Relaxed structures: Ga4SbAs3

The Sb and As atoms of Ga4SbAs3 were arranged in different patterns on the sites that they share. All patterns used one cell of 16 atoms with 8 of these sites, and the atoms and the lattice relaxed.

Ga4SbAs3 (P63mc), relaxed in HSE06 (VASP):
{"group": "P6_3mc", "cell": {"a": 8.166, "c": 6.727}, "sites": [["As", "6c", 0.1647, 0.3294, 0.874], ["Ga", "2b", "1/3", "2/3", 0.982], ["Ga", "6c", 0.1598, 0.3197, 0.506], ["Sb", "2b", "1/3", "2/3", 0.374]]}

Ga4SbAs3 (Cmc21), relaxed in HSE06 (VASP):
{"group": "Cmc2_1", "cell": {"a": 8.172, "b": 14.151, "c": 6.725}, "sites": [["As", "4a", 0, 0.0829, 0.6218], ["As", "8b", 0.2454, 0.1682, 0.1256], ["Ga", "4a", 0, 0.0833, 0.9936], ["Ga", "4a", 0, 0.4089, 0.52], ["Ga", "8b", 0.2398, 0.1696, 0.4937], ["Sb", "4a", 0, 0.4149, 0.1304]]}

Ga4SbAs3 (Cmc21), relaxed in PBEsol (VASP):
{"group": "Cmc2_1", "cell": {"a": 8.147, "b": 14.109, "c": 6.696}, "sites": [["As", "4a", 0, 0.0826, 0.6216], ["As", "8b", 0.2449, 0.1684, 0.1255], ["Ga", "4a", 0, 0.0834, 0.993], ["Ga", "4a", 0, 0.4085, 0.5209], ["Ga", "8b", 0.2398, 0.1693, 0.4936], ["Sb", "4a", 0, 0.4152, 0.1307]]}

Ga4SbAs3 (Cmc21), relaxed in r2SCAN (VASP):
{"group": "Cmc2_1", "cell": {"a": 8.159, "b": 14.13, "c": 6.715}, "sites": [["As", "4a", 0, 0.0829, 0.6216], ["As", "8b", 0.2452, 0.1683, 0.1257], ["Ga", "4a", 0, 0.0833, 0.9932], ["Ga", "4a", 0, 0.4086, 0.5204], ["Ga", "8b", 0.2401, 0.1695, 0.4934], ["Sb", "4a", 0, 0.4152, 0.1309]]}
